Relaxed structures: Pd2Au7CuSn6

The amount of Ag in Pd2Au7CuSn6 was varied, by putting it in place of one Au atom (site 5 of 7) in cells of 32 and 16 atoms. In each cell the atoms and the lattice relaxed.

Pd2Au7CuSn6 (Pm), relaxed in PBEsol:
{"group": "Pm", "cell": {"a": 8.022, "b": 4.24, "c": 9.353, "beta": 101.42}, "sites": [["Au", "1a", 0.0807, 0, 0.5435], ["Au", "1a", 0.2106, 0, 0.8482], ["Au", "1a", 0.878, 0, 0.9151], ["Au", "1a", 0.9547, 0, 0.2253], ["Au", "1b", 0.3217, 0.5, 0.6772], ["Au", "1b", 0.5348, 0.5, 0.259], ["Au", "1b", 0.6308, 0.5, 0.5707], ["Cu", "1b", 0.4021, 0.5, 0.9701], ["Pd", "1a", 0.4021, 0, 0.4495], ["Pd", "1b", 0.0946, 0.5, 0.0594], ["Sn", "1a", 0.3153, 0, 0.1428], ["Sn", "1a", 0.5488, 0, 0.7664], ["Sn", "1a", 0.7384, 0, 0.4144], ["Sn", "1b", 0.1812, 0.5, 0.3662], ["Sn", "1b", 0.7463, 0.5, 0.0634], ["Sn", "1b", 0.9599, 0.5, 0.7287]]}

Pd2Au7CuSn6 (Pm), relaxed in r2SCAN+D3(BJ):
{"group": "Pm", "cell": {"a": 8.099, "b": 4.192, "c": 9.372, "beta": 101.32}, "sites": [["Au", "1a", 0.0775, 0, 0.5428], ["Au", "1a", 0.2092, 0, 0.8502], ["Au", "1a", 0.8752, 0, 0.9109], ["Au", "1a", 0.9471, 0, 0.2235], ["Au", "1b", 0.3231, 0.5, 0.6751], ["Au", "1b", 0.5401, 0.5, 0.259], ["Au", "1b", 0.6345, 0.5, 0.5746], ["Cu", "1b", 0.4067, 0.5, 0.9698], ["Pd", "1a", 0.4008, 0, 0.4472], ["Pd", "1b", 0.0963, 0.5, 0.0626], ["Sn", "1a", 0.3173, 0, 0.1439], ["Sn", "1a", 0.5464, 0, 0.77], ["Sn", "1a", 0.7385, 0, 0.416], ["Sn", "1b", 0.1792, 0.5, 0.3648], ["Sn", "1b", 0.7463, 0.5, 0.0624], ["Sn", "1b", 0.9618, 0.5, 0.7272]]}

Pd2Au7CuSn6 (Pm), relaxed in HSE06:
{"group": "Pm", "cell": {"a": 8.048, "b": 4.296, "c": 9.446, "beta": 101.88}, "sites": [["Au", "1a", 0.0826, 0, 0.5423], ["Au", "1a", 0.206, 0, 0.8451], ["Au", "1a", 0.8727, 0, 0.9198], ["Au", "1a", 0.9564, 0, 0.2308], ["Au", "1b", 0.3228, 0.5, 0.6754], ["Au", "1b", 0.5335, 0.5, 0.2562], ["Au", "1b", 0.6351, 0.5, 0.5696], ["Cu", "1b", 0.4006, 0.5, 0.9682], ["Pd", "1a", 0.4041, 0, 0.4421], ["Pd", "1b", 0.0932, 0.5, 0.0656], ["Sn", "1a", 0.3116, 0, 0.139], ["Sn", "1a", 0.5462, 0, 0.7617], ["Sn", "1a", 0.7375, 0, 0.4147], ["Sn", "1b", 0.1861, 0.5, 0.3669], ["Sn", "1b", 0.7493, 0.5, 0.0677], ["Sn", "1b", 0.9623, 0.5, 0.735]]}

Ag substituting for Au (site 5 of 7) in Pd2Au7CuSn6 (Pm), 7.14% Ag, relaxed in r2SCAN (doubtful: the cells may differ in a second way, such as a distortion that only some of them made, so their differences needn't come from the stated change):
32
Lattice="0 -8.8828 0 7.6402 -4.4414 -1.1213 -1.4797 4.4414 9.8323" pbc="T T T"
Sn 5.477 -11.103 -0.193
Sn 5.426 -6.662 -0.227
Sn 2.076 -8.906 0.833
Sn 2.076 -4.418 0.833
Pd 0.473 -2.221 0.776
Pd 0.533 -6.662 0.962
Au 6.794 -8.832 1.17
Au 6.794 -4.492 1.17
Ag 3.577 -6.662 1.938
Au 3.677 -2.221 1.91
Sn 5.162 -8.913 3.328
Sn 5.162 -4.411 3.328
Sn 0.884 -2.221 3.492
Sn 0.913 -6.662 3.623
Pd 2.532 -4.424 3.55
Pd 2.532 -0.018 3.55
Au 4.03 -6.662 4.736
Au 4.084 -2.221 4.797
Au 0.164 -4.394 5.132
Au 0.164 -0.047 5.132
Sn 6.243 -6.662 6.433
Au 1.505 -6.662 6.529
Sn 3.205 -4.472 6.473
Au 1.607 -2.221 6.521
Sn 6.245 -2.221 6.533
Sn 3.205 0.031 6.473
Au 0.383 -4.421 7.926
Au 0.383 -0.02 7.926
Au 5.313 -4.492 8.17
Au 5.313 0.051 8.17
Cu 1.299 -2.221 9.198
Cu 1.338 2.221 9.185

Ag substituting for Au (site 5 of 7) in Pd2Au7CuSn6 (Pm), 7.14% Ag, relaxed in PBEsol (doubtful: the cells may differ in a second way, such as a distortion that only some of them made, so their differences needn't come from the stated change):
32
Lattice="0 -8.6687 0 7.7634 -4.3344 -0.8512 -1.206 4.3344 9.4914" pbc="T T T"
Sn 5.659 -10.836 -0.072
Sn 5.63 -6.502 -0.036
Pd 0.611 -6.502 0.687
Pd 0.58 -2.167 0.663
Sn 2.21 -8.689 1.006
Sn 2.21 -4.314 1.006
Au 7.065 -8.653 1.343
Au 7.065 -4.35 1.343
Ag 3.722 -6.502 2.025
Au 3.831 -2.167 1.976
Sn 5.268 -8.681 3.342
Sn 5.268 -4.322 3.342
Sn 0.913 -6.502 3.409
Sn 0.973 -2.167 3.397
Pd 2.615 -4.356 3.752
Pd 2.615 0.022 3.752
Au 4.236 -6.502 4.794
Au 4.207 -2.167 4.802
Au 0.088 -4.336 5.071
Au 0.088 0.001 5.071
Au 1.74 -6.502 6.219
Sn 6.604 -6.502 6.228
Au 1.714 -2.167 6.217
Sn 6.598 -2.167 6.214
Sn 3.433 -4.328 6.621
Sn 3.433 -0.007 6.621
Au 0.696 -4.334 7.801
Au 0.696 0 7.801
Au 5.764 -4.328 8.003
Au 5.764 -0.006 8.003
Cu 1.814 -2.167 8.926
Cu 1.807 2.167 8.92

Ag substituting for Au (site 5 of 7) in Pd2Au7CuSn6 (Pm), 7.14% Ag, relaxed in r2SCAN+D3(BJ) (doubtful: the cells may differ in a second way, such as a distortion that only some of them made, so their differences needn't come from the stated change):
32
Lattice="0 -8.7807 0 7.6143 -4.3903 -1.0528 -1.4007 4.3903 9.7359" pbc="T T T"
Sn 5.483 -10.976 -0.181
Sn 5.44 -6.586 -0.198
Pd 0.508 -2.195 0.764
Sn 2.108 -8.802 0.869
Pd 0.556 -6.586 0.925
Sn 2.108 -4.369 0.869
Au 6.796 -8.738 1.215
Au 6.796 -4.433 1.215
Au 3.701 -2.195 1.919
Ag 3.606 -6.586 1.957
Sn 5.135 -8.803 3.331
Sn 5.135 -4.368 3.331
Sn 0.872 -2.195 3.472
Sn 0.877 -6.586 3.582
Pd 2.512 -4.376 3.575
Pd 2.512 -0.014 3.575
Au 4.031 -6.586 4.75
Au 4.087 -2.195 4.792
Au 0.124 -4.345 5.121
Au 0.124 -0.045 5.121
Sn 6.299 -6.586 6.348
Au 1.542 -6.586 6.438
Au 1.633 -2.195 6.433
Sn 6.296 -2.195 6.445
Sn 3.252 -4.416 6.501
Sn 3.252 0.026 6.501
Au 0.474 -4.372 7.891
Au 0.474 -0.018 7.891
Au 5.4 -4.43 8.121
Au 5.4 0.04 8.121
Cu 1.426 -2.195 9.13
Cu 1.457 2.195 9.106

Ag substituting for Au (site 5 of 7) in Pd2Au7CuSn6 (Pm), 7.14% Ag, relaxed in HSE06 (doubtful: the cells may differ in a second way, such as a distortion that only some of them made, so their differences needn't come from the stated change):
32
Lattice="0 -8.8879 0 7.6387 -4.4439 -1.032 -1.3748 4.4439 9.762" pbc="T T T"
Sn 5.563 -11.11 -0.105
Sn 5.541 -6.666 -0.14
Pd 0.576 -2.222 0.811
Sn 2.127 -8.902 0.858
Pd 0.602 -6.666 0.902
Sn 2.127 -4.43 0.858
Au 6.923 -8.859 1.293
Au 6.923 -4.473 1.293
Au 3.659 -2.222 1.92
Ag 3.613 -6.666 1.957
Sn 5.117 -8.919 3.338
Sn 5.117 -4.413 3.338
Sn 0.918 -2.222 3.518
Sn 0.888 -6.666 3.577
Pd 2.501 -4.45 3.58
Pd 2.501 0.006 3.58
Au 4.03 -6.666 4.784
Au 4.047 -2.222 4.811
Au 0.097 -4.423 5.145
Au 0.097 -0.021 5.145
Au 1.556 -6.666 6.412
Sn 6.316 -6.666 6.388
Au 1.588 -2.222 6.401
Sn 6.316 -2.222 6.433
Sn 3.263 -4.456 6.59
Sn 3.263 0.012 6.59
Au 0.483 -4.433 7.908
Au 0.483 -0.011 7.908
Au 5.466 -4.459 8.196
Au 5.466 0.015 8.196
Cu 1.521 -2.222 9.108
Cu 1.537 2.222 9.09

Ag substituting for Au (site 5 of 7) in Pd2Au7CuSn6 (Pm), 14.3% Ag, relaxed in r2SCAN (doubtful: the cells may differ in a second way, such as a distortion that only some of them made, so their differences needn't come from the stated change):
16
Lattice="0 -4.4246 0 -7.6633 0 1.121 1.4842 0 -9.8572" pbc="T T T"
Sn -0.751 -2.212 -8.986
Pd -5.715 -2.212 -7.887
Sn -4.133 0 -7.894
Au 0.553 0 -7.558
Ag -2.533 -2.212 -6.792
Sn -0.927 0 -5.287
Sn -5.252 -2.212 -5.223
Pd -3.573 0 -5.199
Au -2.077 -2.212 -3.958
Au -5.927 0 -3.626
Sn -2.976 0 -2.276
Au -4.609 -2.212 -2.176
Sn 0.082 -2.212 -2.178
Au -5.813 0 -0.802
Au -0.895 0 -0.537
Cu -4.887 -2.212 0.492

Ag substituting for Au (site 5 of 7) in Pd2Au7CuSn6 (Pm), 14.3% Ag, relaxed in PBEsol (doubtful: the cells may differ in a second way, such as a distortion that only some of them made, so their differences needn't come from the stated change):
16
Lattice="0 -4.3899 0 -7.597 0 1.0495 1.3995 0 -9.7199" pbc="T T T"
Sn -0.764 -2.195 -8.868
Pd -5.672 -2.195 -7.861
Sn -4.099 0 -7.811
Au 0.594 0 -7.434
Ag -2.582 -2.195 -6.72
Sn -1.038 0 -5.269
Sn -5.306 -2.195 -5.185
Pd -3.661 0 -5.116
Au -2.199 -2.195 -3.906
Au -6.012 0 -3.584
Au -4.638 -2.195 -2.261
Sn 0.071 -2.195 -2.276
Sn -2.97 0 -2.143
Au -5.735 0 -0.811
Au -0.79 0 -0.538
Cu -4.781 -2.195 0.419

Ag substituting for Au (site 5 of 7) in Pd2Au7CuSn6 (Pm), 14.3% Ag, relaxed in r2SCAN+D3(BJ) (doubtful: the cells may differ in a second way, such as a distortion that only some of them made, so their differences needn't come from the stated change):
16
Lattice="0 -4.3609 0 -7.6532 0 1.0124 1.3596 0 -9.7404" pbc="T T T"
Sn -0.823 -2.18 -8.927
Pd -5.781 -2.18 -7.907
Sn -4.188 0 -7.838
Au 0.466 0 -7.475
Ag -2.582 -2.18 -6.747
Sn -1.055 0 -5.254
Sn -5.369 -2.18 -5.25
Pd -3.693 0 -5.156
Au -2.185 -2.18 -3.91
Au -6.08 0 -3.645
Au -4.678 -2.18 -2.287
Sn 0.076 -2.18 -2.274
Sn -3.017 0 -2.173
Au -5.796 0 -0.828
Au -0.843 0 -0.574
Cu -4.802 -2.18 0.421

Ag substituting for Au (site 5 of 7) in Pd2Au7CuSn6 (Pm), 14.3% Ag, relaxed in HSE06 (doubtful: the cells may differ in a second way, such as a distortion that only some of them made, so their differences needn't come from the stated change):
16
Lattice="0 -4.4334 0 -7.6573 0 1.0288 1.3767 0 -9.773" pbc="T T T"
Sn -0.728 -2.217 -8.903
Pd -5.702 -2.217 -7.911
Sn -4.175 0 -7.891
Au 0.586 0 -7.44
Ag -2.62 -2.217 -6.788
Sn -1.105 0 -5.275
Sn -5.35 -2.217 -5.234
Pd -3.73 0 -5.192
Au -2.238 -2.217 -3.923
Au -6.114 0 -3.645
Au -4.709 -2.217 -2.338
Sn 0.06 -2.217 -2.297
Sn -3.044 0 -2.109
Au -5.814 0 -0.847
Au -0.807 0 -0.528
Cu -4.756 -2.217 0.367
